Mg4Pt2PdAg (R-3m)

The starting structure is a calculated one from the Alexandria database (agm004790000).

Our DFT code relaxed the cell in r2SCAN, with our DFT code's soft PAW datasets, plane waves to 500 eV, Gaussian smearing of 0.1 eV. A copy was also relaxed with the hybrid HSE06 (our DFT code), PBEsol (our DFT code) and the machine-learned potential PET-OMat-S.

Computing times, on virtual CPUs of a shared AMD EPYC server
Method | k-points | One run
r2SCAN (our DFT code) | 10×10×10 | 85 s on 1 CPU
r2SCAN (VASP) | 10×10×10 | not given
PBEsol (our DFT code) | 10×10×10 | 52 s on 1 CPU
r2SCAN+rVV10+SOC (our DFT code) | 10×10×10 | 80 s on 4 CPUs
HSE06 (our DFT code) | 8×8×8 | 56 s on 12 CPUs
HISS (our DFT code) | 8×8×8 | 64 s on 12 CPUs
PET-OMat-S | n/a | under 1 s on 1 CPU
One run is the wall time to compute the 8-atom cell from scratch, at fixed geometry with those k-points, plus any analysis of its bands, orbitals and charges, which differs between methods.

HSE06 tends to make a metal's bands too wide and its moments too large, so a GGA is often nearer to measurement. The density of states is a broadened average over interpolated bands, and can be 20% or more from the value at the Fermi level itself.

data_Mg4Pt2PdAg
_symmetry_space_group_name_H-M 'R-3m'
_symmetry_Int_Tables_number 166
_cell_length_a 4.494
_cell_length_b 4.494
_cell_length_c 22.05
_cell_angle_alpha 90
_cell_angle_beta 90
_cell_angle_gamma 120
loop_
_atom_site_label
_atom_site_fract_x
_atom_site_fract_y
_atom_site_fract_z
Mg1 0 0 0.1227
Mg2 0 0 0.3727
Pd1 0 0 0
Ag1 0 0 0.5
Pt1 0 0 0.2493

Property | r2SCAN | HSE06 | PBEsol | PET-OMat-S
Formation energy (eV/atom) | −0.701 | −0.770 | −0.653 | −0.684
Volume per atom (Å³) | 16.07 | 16.23 | 15.90 | 16.54
Bulk modulus (GPa) | 108 | n/a | 109 | 96
Density of states at E_F (states/eV per atom) | 0.31 | 0.27 | 0.33 | n/a
Shear modulus (GPa) | 31 | n/a | 28 | 24
Debye temperature from elasticity (K) | 248 | n/a | 235 | 218
Highest phonon at Γ (cm⁻¹) | n/a | n/a | 298 | 282

It has no band gap in r2SCAN. It has none in HSE06 or HISS either. The force field EAM disagrees on the volume per atom, giving 18.14 Å³.

At 0 K, PBEsol finds no imaginary vibration at the zone centre.